Relaxed structures: ZrSi2

The crystal structure of ZrSi2 was changed from Cmcm to P6222, MoSi2 type, Cmmm or AlB2 type. The composition was held, and the atoms and the lattice relaxed within each structure's symmetry.

ZrSi2 (Cmcm), relaxed in mBEEF (VASP):
{"group": "Cmcm", "cell": {"a": 3.675, "b": 14.806, "c": 3.637}, "sites": [["Si", "4c", 0, 0.2505, 0.25], ["Si", "4c", 0, 0.448, 0.75], ["Zr", "4c", 0, 0.1064, 0.75]]}

ZrSi2 (Cmcm), relaxed in WC (SIESTA):
{"group": "Cmcm", "cell": {"a": 3.692, "b": 14.66, "c": 3.665}, "sites": [["Si", "4c", 0, 0.2504, 0.25], ["Si", "4c", 0, 0.446, 0.75], ["Zr", "4c", 0, 0.105, 0.75]]}

ZrSi2 (P6222), relaxed in mBEEF (VASP):
{"group": "P6_222", "cell": {"a": 4.982, "c": 6.848}, "sites": [["Si", "6i", 0.1566, 0.3131, 0], ["Zr", "3c", 0, 0.5, "2/3"]]}

ZrSi2 (P6222), relaxed in r2SCAN+rVV10 (VASP):
{"group": "P6_222", "cell": {"a": 4.996, "c": 6.889}, "sites": [["Si", "6i", 0.1569, 0.3139, 0], ["Zr", "3c", 0, 0.5, "2/3"]]}

ZrSi2 (P6222), relaxed in WC (SIESTA):
{"group": "P6_222", "cell": {"a": 4.98, "c": 6.897}, "sites": [["Si", "6i", 0.1586, 0.3173, 0], ["Zr", "3c", 0, 0.5, "2/3"]]}

ZrSi2 (I4/mmm), relaxed in PBEsol (our DFT code):
{"group": "I4/mmm", "cell": {"a": 3.249, "c": 9.129}, "sites": [["Si", "4e", 0, 0, 0.3117], ["Zr", "2a", 0, 0, 0]]}

ZrSi2 (I4/mmm), relaxed in mBEEF (VASP):
{"group": "I4/mmm", "cell": {"a": 3.244, "c": 9.178}, "sites": [["Si", "4e", 0, 0, 0.3073], ["Zr", "2a", 0, 0, 0]]}

ZrSi2 (I4/mmm), relaxed in r2SCAN+rVV10 (VASP):
{"group": "I4/mmm", "cell": {"a": 3.26, "c": 9.197}, "sites": [["Si", "4e", 0, 0, 0.31], ["Zr", "2a", 0, 0, 0]]}

ZrSi2 (I4/mmm), relaxed in WC (SIESTA):
{"group": "I4/mmm", "cell": {"a": 3.275, "c": 9.124}, "sites": [["Si", "4e", 0, 0, 0.3114], ["Zr", "2a", 0, 0, 0]]}

ZrSi2 (Cmmm), relaxed in r2SCAN (our DFT code):
{"group": "Cmmm", "cell": {"a": 3.643, "b": 15.259, "c": 3.662}, "sites": [["Si", "2a", 0, 0, 0], ["Si", "2c", 0, 0.5, 0.5], ["Si", "4j", 0, 0.1993, 0.5], ["Zr", "4i", 0, 0.3547, 0]]}

ZrSi2 (Cmmm), relaxed in PBEsol (our DFT code):
{"group": "Cmmm", "cell": {"a": 3.635, "b": 14.955, "c": 3.648}, "sites": [["Si", "2a", 0, 0, 0], ["Si", "2c", 0, 0.5, 0.5], ["Si", "4j", 0, 0.1973, 0.5], ["Zr", "4i", 0, 0.3541, 0]]}

ZrSi2 (Cmmm), relaxed in mBEEF (VASP):
{"group": "Cmmm", "cell": {"a": 3.614, "b": 15.201, "c": 3.645}, "sites": [["Si", "2a", 0, 0, 0], ["Si", "2c", 0, 0.5, 0.5], ["Si", "4j", 0, 0.1992, 0.5], ["Zr", "4i", 0, 0.3554, 0]]}

ZrSi2 (Cmmm), relaxed in r2SCAN+rVV10 (VASP):
{"group": "Cmmm", "cell": {"a": 3.638, "b": 15.213, "c": 3.657}, "sites": [["Si", "2a", 0, 0, 0], ["Si", "2c", 0, 0.5, 0.5], ["Si", "4j", 0, 0.1992, 0.5], ["Zr", "4i", 0, 0.3546, 0]]}

ZrSi2 (Cmmm), relaxed in WC (SIESTA):
{"group": "Cmmm", "cell": {"a": 3.645, "b": 15.043, "c": 3.665}, "sites": [["Si", "2a", 0, 0, 0], ["Si", "2c", 0, 0.5, 0.5], ["Si", "4j", 0, 0.1973, 0.5], ["Zr", "4i", 0, 0.3541, 0]]}

ZrSi2 (P6/mmm), unstable to distortion according to a learned potential, relaxed in r2SCAN (our DFT code):
{"group": "P6/mmm", "cell": {"a": 4.004, "c": 3.577}, "sites": [["Si", "2d", "1/3", "2/3", 0.5], ["Zr", "1a", 0, 0, 0]]}

ZrSi2 (P6/mmm), unstable to distortion according to a learned potential, relaxed in PBEsol (our DFT code):
{"group": "P6/mmm", "cell": {"a": 4.009, "c": 3.509}, "sites": [["Si", "2d", "1/3", "2/3", 0.5], ["Zr", "1a", 0, 0, 0]]}

ZrSi2 (P6/mmm), unstable to distortion according to a learned potential, relaxed in mBEEF (VASP):
{"group": "P6/mmm", "cell": {"a": 3.947, "c": 3.608}, "sites": [["Si", "2d", "1/3", "2/3", 0.5], ["Zr", "1a", 0, 0, 0]]}

ZrSi2 (P6/mmm), unstable to distortion according to a learned potential, relaxed in r2SCAN+rVV10 (VASP):
{"group": "P6/mmm", "cell": {"a": 3.999, "c": 3.566}, "sites": [["Si", "2d", "1/3", "2/3", 0.5], ["Zr", "1a", 0, 0, 0]]}

ZrSi2 (P6/mmm), unstable to distortion according to a learned potential, relaxed in WC (SIESTA):
{"group": "P6/mmm", "cell": {"a": 4.021, "c": 3.534}, "sites": [["Si", "2d", "1/3", "2/3", 0.5], ["Zr", "1a", 0, 0, 0]]}
